Computed properties of Hf2IrPdSi2 (Pmc21)

Hf2IrPdSi2 was modelled from HfPdSi (Pnma) by making a 1 + 1 superlattice of Pd and Ir (010) planes.

Method
Structure relaxed by r2SCAN in our DFT code. Relaxed separately: the hybrid HSE06 (our DFT code), the machine-learned potential PET-OMAD-S and the hybrid HISS (our DFT code).

Computing times, on virtual CPUs of a shared AMD EPYC server
Method | k-points | One run
r2SCAN (our DFT code) | 8×5×4 | 2.4 min on 1 CPU
r2SCAN (VASP) | 8×5×4 | not given
TPSS (VASP) | 8×5×4 | not given
HSE06 (our DFT code) | 8×5×4 | 2.6 min on 8 CPUs
HISS (our DFT code) | 8×5×4 | 3.9 min on 8 CPUs
PET-OMAD-S | n/a | under 1 s on 1 CPU
One run is the wall time to compute the 12-atom cell from scratch, at fixed geometry with those k-points, plus any analysis of its bands, orbitals and charges, which differs between methods.

HSE06 tends to make a metal's bands too wide and its moments too large, so a GGA is often nearer to measurement. HISS tends to make a metal's bands too wide and its moments too large, so a GGA is often nearer to measurement. HISS is a doubly range-separated hybrid on PBE, with exact exchange only at middle range. The density of states is a broadened average over interpolated bands, and can be 20% or more from the value at the Fermi level itself.

Structure
The crystal is orthorhombic (Pmc21). Its primitive cell in POSCAR format:
Hf2IrPdSi2
1.0
0 0 -3.8763
0 -6.5324 0
-7.5017 0 0
Si Ir Pd Hf
4 2 2 4
Direct
0.75 0.2297 0.6273
0.25 0.7667 0.385
0.25 0.2667 0.115
0.75 0.7297 0.8727
0.75 0.3555 0.9387
0.75 0.8555 0.5613
0.25 0.6512 0.0673
0.25 0.1512 0.4327
0.75 0.4741 0.3224
0.25 0.5229 0.6793
0.25 0.0229 0.8207
0.75 0.9741 0.1776

Properties
Formation energy (eV/atom): r2SCAN gives −1.049, HSE06 gives −1.139, PET-OMAD-S gives −1.065
Volume per atom (Å³): r2SCAN gives 15.83, HSE06 gives 15.81, PET-OMAD-S gives 15.60, HISS gives 15.67
Bulk modulus (GPa): PET-OMAD-S gives 185
Density of states within 0.4 eV of E_F (states/eV per atom): r2SCAN gives 0.48, HSE06 gives 0.38, HISS gives 0.36

It has no band gap in r2SCAN, and the states at the Fermi level are mainly Hf d and Ir d. It has none in HSE06 or HISS either.

Stability
At 0 K, PET-OMAD-S finds no imaginary vibration in a supercell of 48 atoms.